Relaxed structures: Co2MnGa

One point defect at a time was put into Co2MnGa: Ga-on-Co antisite; Mn-on-Ga antisite. The perfect cell has 32 atoms. Its lattice was held, and the atoms relaxed.

Co2MnGa (Fm-3m), spin-polarized, relaxed in PBE (GPAW):
{"group": "Fm-3m", "cell": {"a": 5.73}, "sites": [["Co", "8c", 0.25, 0.25, 0.25], ["Ga", "4a", 0, 0, 0], ["Mn", "4b", 0, 0, 0.5]]}

A neutral Ga-on-Co antisite in Co2MnGa (Fm-3m), 32-atom cell, spin-polarized, relaxed in PBE (GPAW):
{"group": "F-43m", "cell": {"a": 11.46}, "sites": [["Co", "4b", 0, 0, 0.5], ["Co", "4c", 0.25, 0.25, 0.25], ["Co", "4d", 0.25, 0.25, 0.75], ["Co", "24f", 0, 0, 0.2487], ["Co", "24g", 0.0004, 0.25, 0.75], ["Ga", "4a", 0, 0, 0], ["Ga", "16e", 0.1246, 0.1246, 0.6246], ["Ga", "16e", 0.1296, 0.1296, 0.1296], ["Mn", "16e", 0.1242, 0.1242, 0.3758], ["Mn", "16e", 0.1269, 0.1269, 0.8731]]}

A neutral Mn-on-Ga antisite in Co2MnGa (Fm-3m), 32-atom cell, spin-polarized, relaxed in PBE (GPAW):
{"group": "Fm-3m", "cell": {"a": 11.46}, "sites": [["Co", "32f", 0.1222, 0.1222, 0.1222], ["Co", "32f", 0.1249, 0.1249, 0.3751], ["Ga", "4b", 0, 0, 0.5], ["Ga", "24d", 0, 0.25, 0.25], ["Mn", "4a", 0, 0, 0], ["Mn", "8c", 0.25, 0.25, 0.25], ["Mn", "24e", 0, 0, 0.2507]]}
